Sr3Sc2Li2O5Se2 (I4/mmm)

This crystal was built from Sr3Sc2Cu2O5Se2 (I4/mmm) by replacing Cu by Li.

The geometry is from r2SCAN (our DFT code, 500 eV cutoff) under symmetry constraints. Single-point runs followed with the hybrid HSE06 (our DFT code). Values from PBEsol (our DFT code) follow a separate relaxation.

Computing times, on virtual CPUs of a shared AMD EPYC server
Method | k-points | One run
r2SCAN (our DFT code) | 6×6×6 | 54 s on 1 CPU
PBEsol (our DFT code) | 6×6×6 | 34 s on 1 CPU
r2SCAN+D3(BJ) (our DFT code) | 6×6×6 | 34 s on 1 CPU
TASK (VASP) | 6×6×6 | not given
HSE06 (our DFT code) | 3×3×3 | 56 s on 1 CPU
DD-RSH-CAM (VASP) | 3×3×3 | not given
One run is the wall time to compute the 14-atom cell from scratch, at fixed geometry with those k-points, plus any analysis of its bands, orbitals and charges, which differs between methods. One run of DD-RSH-CAM (VASP) leaves out the run for its permittivity.

The crystal is tetragonal (I4/mmm). Its primitive cell in fractional coordinates:
a, b, c = 4.118, 4.118, 13.882 Å; α, β, γ = 98.53°, 81.47°, 90°
O 0.5 0.5 0
O 0.5815 0.9185 0.837
O 0.4185 0.0815 0.163
O 0.0815 0.4185 0.837
O 0.9185 0.5815 0.163
Sc 0.4275 0.5725 0.145
Sc 0.5725 0.4275 0.855
Li 0.75 0.75 0.5
Li 0.25 0.25 0.5
Se 0.3061 0.6939 0.3878
Se 0.6939 0.3061 0.6122
Sr 0 0 0
Sr 0.1365 0.8635 0.7271
Sr 0.8635 0.1365 0.2729

Sc has 5 O at 1.97 to 2.07 Å.

At 0 K, r2SCAN finds a vibration that is very soft or unstable.

Band gap (eV): r2SCAN gives 3.81, HSE06 gives 4.21, PBEsol gives 3.15
Formation energy (eV/atom): r2SCAN gives −2.911, PBEsol gives −2.704
Volume per atom (Å³): r2SCAN gives 16.44, PBEsol gives 16.06
Bulk modulus (GPa): PBEsol gives 78
Harmonic-mean electron mass (m_e): r2SCAN gives 0.474, PBEsol gives 0.449
Harmonic-mean hole mass (m_e): r2SCAN gives 0.86, PBEsol gives 0.77

In r2SCAN the gap is nearly direct; the valence edge is mainly Se p. The hybrid DD-RSH-CAM in the program VASP disagrees on the band gap, giving 5.32 eV.